Relaxed structures: HfV3

In HfV3, every Hf atom was replaced by Cr, Zr or Nb. Each began in the structure of HfV3, and the atoms and the lattice relaxed within its symmetry.

HfV3 (P4/nmm), relaxed in PBEsol (our DFT code):
{"group": "P4/nmm", "origin": 2, "cell": {"a": 3.03, "c": 13.089}, "sites": [["Hf", "2c", 0.25, 0.25, 0.914], ["V", "2c", 0.25, 0.25, 0.2302], ["V", "2c", 0.25, 0.25, 0.4436], ["V", "2c", 0.25, 0.25, 0.6677]]}

HfV3 (P4/nmm), relaxed in LDA (VASP):
{"group": "P4/nmm", "origin": 2, "cell": {"a": 2.998, "c": 12.957}, "sites": [["Hf", "2c", 0.25, 0.25, 0.9141], ["V", "2c", 0.25, 0.25, 0.2295], ["V", "2c", 0.25, 0.25, 0.4435], ["V", "2c", 0.25, 0.25, 0.6681]]}

HfV3 (P4/nmm), relaxed in MS1 (VASP):
{"group": "P4/nmm", "origin": 2, "cell": {"a": 3.08, "c": 12.953}, "sites": [["Hf", "2c", 0.25, 0.25, 0.9147], ["V", "2c", 0.25, 0.25, 0.2278], ["V", "2c", 0.25, 0.25, 0.4438], ["V", "2c", 0.25, 0.25, 0.6694]]}

HfV3 (P4/nmm), relaxed in HISS+SOC (our DFT code) (doubtful: it relaxed to a cell whose proportions differ from the given one's by over 8%):
{"group": "P4/nmm", "origin": 2, "cell": {"a": 3.173, "c": 12.31}, "sites": [["Hf", "2c", 0.25, 0.25, 0.9113], ["V", "2c", 0.25, 0.25, 0.238], ["V", "2c", 0.25, 0.25, 0.4473], ["V", "2c", 0.25, 0.25, 0.6671]]}

HfV3 (P4/nmm), relaxed in AM05 (SIESTA):
{"group": "P4/nmm", "origin": 2, "cell": {"a": 3.038, "c": 13.121}, "sites": [["Hf", "2c", 0.25, 0.25, 0.9143], ["V", "2c", 0.25, 0.25, 0.2298], ["V", "2c", 0.25, 0.25, 0.4435], ["V", "2c", 0.25, 0.25, 0.6679]]}

CrV3 (P4/nmm), relaxed in LDA (VASP):
{"group": "P4/nmm", "origin": 2, "cell": {"a": 2.88, "c": 11.656}, "sites": [["Cr", "2c", 0.25, 0.25, 0.942], ["V", "2c", 0.25, 0.25, 0.1806], ["V", "2c", 0.25, 0.25, 0.4361], ["V", "2c", 0.25, 0.25, 0.6915]]}

CrV3 (P4/nmm), relaxed in r2SCAN (our DFT code):
{"group": "P4/nmm", "origin": 2, "cell": {"a": 2.929, "c": 11.853}, "sites": [["Cr", "2c", 0.25, 0.25, 0.9423], ["V", "2c", 0.25, 0.25, 0.1799], ["V", "2c", 0.25, 0.25, 0.4361], ["V", "2c", 0.25, 0.25, 0.6918]]}

CrV3 (P4/nmm), relaxed in MS1 (VASP):
{"group": "P4/nmm", "origin": 2, "cell": {"a": 2.91, "c": 12.014}, "sites": [["Cr", "2c", 0.25, 0.25, 0.9436], ["V", "2c", 0.25, 0.25, 0.1784], ["V", "2c", 0.25, 0.25, 0.4357], ["V", "2c", 0.25, 0.25, 0.6927]]}

CrV3 (P4/nmm), relaxed in HISS+SOC (our DFT code):
{"group": "P4/nmm", "origin": 2, "cell": {"a": 2.873, "c": 12.068}, "sites": [["Cr", "2c", 0.25, 0.25, 0.9442], ["V", "2c", 0.25, 0.25, 0.1766], ["V", "2c", 0.25, 0.25, 0.4349], ["V", "2c", 0.25, 0.25, 0.6943]]}

CrV3 (P4/nmm), relaxed in AM05 (SIESTA):
{"group": "P4/nmm", "origin": 2, "cell": {"a": 2.915, "c": 11.78}, "sites": [["Cr", "2c", 0.25, 0.25, 0.942], ["V", "2c", 0.25, 0.25, 0.18], ["V", "2c", 0.25, 0.25, 0.436], ["V", "2c", 0.25, 0.25, 0.6918]]}

ZrV3 (P4/nmm), relaxed in LDA (VASP):
{"group": "P4/nmm", "origin": 2, "cell": {"a": 2.956, "c": 13.679}, "sites": [["V", "2c", 0.25, 0.25, 0.2396], ["V", "2c", 0.25, 0.25, 0.4455], ["V", "2c", 0.25, 0.25, 0.6609], ["Zr", "2c", 0.25, 0.25, 0.8998]]}

ZrV3 (P4/nmm), relaxed in r2SCAN (our DFT code):
{"group": "P4/nmm", "origin": 2, "cell": {"a": 3.002, "c": 14.128}, "sites": [["V", "2c", 0.25, 0.25, 0.2426], ["V", "2c", 0.25, 0.25, 0.446], ["V", "2c", 0.25, 0.25, 0.658], ["Zr", "2c", 0.25, 0.25, 0.8952]]}

ZrV3 (P4/nmm), relaxed in MS1 (VASP):
{"group": "P4/nmm", "origin": 2, "cell": {"a": 3.021, "c": 13.896}, "sites": [["V", "2c", 0.25, 0.25, 0.2385], ["V", "2c", 0.25, 0.25, 0.4447], ["V", "2c", 0.25, 0.25, 0.6614], ["Zr", "2c", 0.25, 0.25, 0.8989]]}

ZrV3 (P4/nmm), relaxed in HISS+SOC (our DFT code) (doubtful: it relaxed to a cell whose proportions differ from the given one's by over 8%):
{"group": "P4/nmm", "origin": 2, "cell": {"a": 3.176, "c": 12.416}, "sites": [["V", "2c", 0.25, 0.25, 0.2383], ["V", "2c", 0.25, 0.25, 0.4483], ["V", "2c", 0.25, 0.25, 0.6621], ["Zr", "2c", 0.25, 0.25, 0.9074]]}

ZrV3 (P4/nmm), relaxed in AM05 (SIESTA):
{"group": "P4/nmm", "origin": 2, "cell": {"a": 2.99, "c": 13.856}, "sites": [["V", "2c", 0.25, 0.25, 0.2392], ["V", "2c", 0.25, 0.25, 0.4455], ["V", "2c", 0.25, 0.25, 0.6607], ["Zr", "2c", 0.25, 0.25, 0.8997]]}

NbV3 (P4/nmm), relaxed in LDA (VASP):
{"group": "P4/nmm", "origin": 2, "cell": {"a": 3.019, "c": 12.138}, "sites": [["Nb", "2c", 0.25, 0.25, 0.924], ["V", "2c", 0.25, 0.25, 0.2077], ["V", "2c", 0.25, 0.25, 0.4427], ["V", "2c", 0.25, 0.25, 0.6762]]}

NbV3 (P4/nmm), relaxed in r2SCAN (our DFT code):
{"group": "P4/nmm", "origin": 2, "cell": {"a": 3.077, "c": 12.247}, "sites": [["Nb", "2c", 0.25, 0.25, 0.9249], ["V", "2c", 0.25, 0.25, 0.2074], ["V", "2c", 0.25, 0.25, 0.4426], ["V", "2c", 0.25, 0.25, 0.676]]}

NbV3 (P4/nmm), relaxed in MS1 (VASP):
{"group": "P4/nmm", "origin": 2, "cell": {"a": 3.095, "c": 12.111}, "sites": [["Nb", "2c", 0.25, 0.25, 0.925], ["V", "2c", 0.25, 0.25, 0.2072], ["V", "2c", 0.25, 0.25, 0.4426], ["V", "2c", 0.25, 0.25, 0.6757]]}

NbV3 (P4/nmm), relaxed in HSE06 (our DFT code):
{"group": "P4/nmm", "origin": 2, "cell": {"a": 3.071, "c": 12.1}, "sites": [["Nb", "2c", 0.25, 0.25, 0.9231], ["V", "2c", 0.25, 0.25, 0.2104], ["V", "2c", 0.25, 0.25, 0.4439], ["V", "2c", 0.25, 0.25, 0.6751]]}

NbV3 (P4/nmm), relaxed in HISS+SOC (our DFT code) (doubtful: it relaxed to a cell whose proportions differ from the given one's by over 8%):
{"group": "P4/nmm", "origin": 2, "cell": {"a": 3.144, "c": 11.636}, "sites": [["Nb", "2c", 0.25, 0.25, 0.9217], ["V", "2c", 0.25, 0.25, 0.2144], ["V", "2c", 0.25, 0.25, 0.4443], ["V", "2c", 0.25, 0.25, 0.6701]]}

NbV3 (P4/nmm), relaxed in AM05 (SIESTA):
{"group": "P4/nmm", "origin": 2, "cell": {"a": 3.05, "c": 12.225}, "sites": [["Nb", "2c", 0.25, 0.25, 0.9259], ["V", "2c", 0.25, 0.25, 0.2053], ["V", "2c", 0.25, 0.25, 0.4419], ["V", "2c", 0.25, 0.25, 0.6773]]}

NbV3 (P4/nmm), held on the lattice of HfV3, relaxed in PBEsol (our DFT code):
{"group": "P4/nmm", "origin": 2, "cell": {"a": 3.03, "c": 13.087}, "sites": [["Nb", "2c", 0.25, 0.25, 0.9206], ["V", "2c", 0.25, 0.25, 0.2115], ["V", "2c", 0.25, 0.25, 0.4429], ["V", "2c", 0.25, 0.25, 0.6763]]}

NbV3 (P4/nmm), held on the lattice of HfV3, relaxed in LDA (VASP):
{"group": "P4/nmm", "origin": 2, "cell": {"a": 2.998, "c": 12.956}, "sites": [["Nb", "2c", 0.25, 0.25, 0.9184], ["V", "2c", 0.25, 0.25, 0.2147], ["V", "2c", 0.25, 0.25, 0.4433], ["V", "2c", 0.25, 0.25, 0.6749]]}

NbV3 (P4/nmm), held on the lattice of HfV3, relaxed in r2SCAN (our DFT code):
{"group": "P4/nmm", "origin": 2, "cell": {"a": 3.07, "c": 13.115}, "sites": [["Nb", "2c", 0.25, 0.25, 0.921], ["V", "2c", 0.25, 0.25, 0.2114], ["V", "2c", 0.25, 0.25, 0.4431], ["V", "2c", 0.25, 0.25, 0.6759]]}

NbV3 (P4/nmm), held on the lattice of HfV3, relaxed in MS1 (VASP):
{"group": "P4/nmm", "origin": 2, "cell": {"a": 3.075, "c": 12.994}, "sites": [["Nb", "2c", 0.25, 0.25, 0.9221], ["V", "2c", 0.25, 0.25, 0.2101], ["V", "2c", 0.25, 0.25, 0.4424], ["V", "2c", 0.25, 0.25, 0.6764]]}

NbV3 (P4/nmm), held on the lattice of HfV3, relaxed in HISS+SOC (our DFT code) (doubtful: it relaxed to a cell whose proportions differ from the given one's by over 8%):
{"group": "P4/nmm", "origin": 2, "cell": {"a": 3.156, "c": 12.486}, "sites": [["Nb", "2c", 0.25, 0.25, 0.9185], ["V", "2c", 0.25, 0.25, 0.2191], ["V", "2c", 0.25, 0.25, 0.4458], ["V", "2c", 0.25, 0.25, 0.6707]]}

NbV3 (P4/nmm), held on the lattice of HfV3, relaxed in AM05 (SIESTA):
{"group": "P4/nmm", "origin": 2, "cell": {"a": 3.038, "c": 13.12}, "sites": [["Nb", "2c", 0.25, 0.25, 0.9216], ["V", "2c", 0.25, 0.25, 0.2105], ["V", "2c", 0.25, 0.25, 0.4426], ["V", "2c", 0.25, 0.25, 0.6767]]}
